Relaxed structures: Tl4SSe

In Tl4SSe, every Tl atom was replaced by K, Rb or In. Each began in the structure of Tl4SSe, and the atoms and the lattice relaxed within its symmetry.

Tl4SSe (C2/m), relaxed in rVV10 (our DFT code):
{"group": "C2/m", "cell": {"a": 13.718, "b": 4.435, "c": 7.685, "beta": 124.04}, "sites": [["S", "2d", 0, 0.5, 0.5], ["Se", "2a", 0, 0, 0], ["Tl", "4i", 0.1426, 0.5, 0.3193], ["Tl", "4i", 0.1429, 0, 0.8]]}

Tl4SSe (C2/m), relaxed in LDA (SIESTA):
{"group": "C2/m", "cell": {"a": 13.123, "b": 4.276, "c": 7.406, "beta": 124.34}, "sites": [["S", "2d", 0, 0.5, 0.5], ["Se", "2a", 0, 0, 0], ["Tl", "4i", 0.1462, 0.5, 0.9686], ["Tl", "4i", 0.1468, 0, 0.4906]]}

K4SSe (C2/m), unstable to distortion according to a learned potential, relaxed in r2SCAN+rVV10 (our DFT code):
{"group": "C2/m", "cell": {"a": 10.388, "b": 4.321, "c": 8.65, "beta": 115.11}, "sites": [["K", "4i", 0.1515, 0.5, 0.8194], ["K", "4i", 0.1563, 0.5, 0.3324], ["S", "2c", 0, 0, 0.5], ["Se", "2a", 0, 0, 0]]}

K4SSe (C2/m), unstable to distortion according to a learned potential, relaxed in LDA (SIESTA):
{"group": "C2/m", "cell": {"a": 10.174, "b": 4.21, "c": 8.427, "beta": 114.53}, "sites": [["K", "4i", 0.1518, 0.5, 0.8198], ["K", "4i", 0.1554, 0.5, 0.3332], ["S", "2c", 0, 0, 0.5], ["Se", "2a", 0, 0, 0]]}

Rb4SSe (R-3m), relaxed in rVV10 (our DFT code):
{"group": "R-3m", "cell": {"a": 5.571, "c": 27.287}, "sites": [["Rb", "6c", 0, 0, 0.1275], ["Rb", "6c", 0, 0, 0.3776], ["S", "3b", 0, 0, 0.5], ["Se", "3a", 0, 0, 0]]}

Rb4SSe (started in R-3m), relaxed in r2SCAN+rVV10 (our DFT code):
{"group": "C2/m", "cell": {"a": 9.598, "b": 5.547, "c": 9.608, "beta": 109.46}, "sites": [["Rb", "4i", 0.1223, 0.5, 0.8673], ["Rb", "4i", 0.1273, 0, 0.3821], ["S", "2d", 0, 0.5, 0.5], ["Se", "2a", 0, 0, 0]]}

Rb4SSe (R-3m), relaxed in LDA (SIESTA):
{"group": "R-3m", "cell": {"a": 5.42, "c": 26.533}, "sites": [["Rb", "6c", 0, 0, 0.1276], ["Rb", "6c", 0, 0, 0.3775], ["S", "3b", 0, 0, 0.5], ["Se", "3a", 0, 0, 0]]}

In4SSe (C2/m), relaxed in rVV10 (our DFT code):
{"group": "C2/m", "cell": {"a": 13.272, "b": 4.24, "c": 7.341, "beta": 123.57}, "sites": [["In", "4i", 0.1496, 0.5, 0.3266], ["In", "4i", 0.1503, 0, 0.8076], ["S", "2d", 0, 0.5, 0.5], ["Se", "2a", 0, 0, 0]]}

In4SSe (C2/m), relaxed in r2SCAN+rVV10 (our DFT code):
{"group": "C2/m", "cell": {"a": 13.023, "b": 4.017, "c": 6.983, "beta": 122.32}, "sites": [["In", "4i", 0.1534, 0.5, 0.3295], ["In", "4i", 0.1543, 0, 0.8121], ["S", "2d", 0, 0.5, 0.5], ["Se", "2a", 0, 0, 0]]}

In4SSe (C2/m), relaxed in LDA (SIESTA):
{"group": "C2/m", "cell": {"a": 12.863, "b": 3.958, "c": 6.896, "beta": 122.28}, "sites": [["In", "4i", 0.1543, 0.5, 0.3317], ["In", "4i", 0.1559, 0, 0.8125], ["S", "2d", 0, 0.5, 0.5], ["Se", "2a", 0, 0, 0]]}

K4SSe (C2/m), held on the lattice of Tl4SSe, relaxed in rVV10 (our DFT code):
{"group": "C2/m", "cell": {"a": 13.718, "b": 4.434, "c": 7.685, "beta": 124.04}, "sites": [["K", "4i", 0.1357, 0, 0.7918], ["K", "4i", 0.136, 0.5, 0.3137], ["S", "2d", 0, 0.5, 0.5], ["Se", "2a", 0, 0, 0]]}

K4SSe (C2/m), held on the lattice of Tl4SSe, relaxed in r2SCAN+rVV10 (our DFT code):
{"group": "C2/m", "cell": {"a": 13.656, "b": 4.317, "c": 7.472, "beta": 123.12}, "sites": [["K", "4i", 0.138, 0, 0.4813], ["K", "4i", 0.1387, 0.5, 0.9615], ["S", "2d", 0, 0.5, 0.5], ["Se", "2a", 0, 0, 0]]}

K4SSe (C2/m), held on the lattice of Tl4SSe, relaxed in LDA (SIESTA):
{"group": "C2/m", "cell": {"a": 13.129, "b": 4.273, "c": 7.402, "beta": 124.29}, "sites": [["K", "4i", 0.1413, 0.5, 0.9636], ["K", "4i", 0.1414, 0, 0.4851], ["S", "2d", 0, 0.5, 0.5], ["Se", "2a", 0, 0, 0]]}
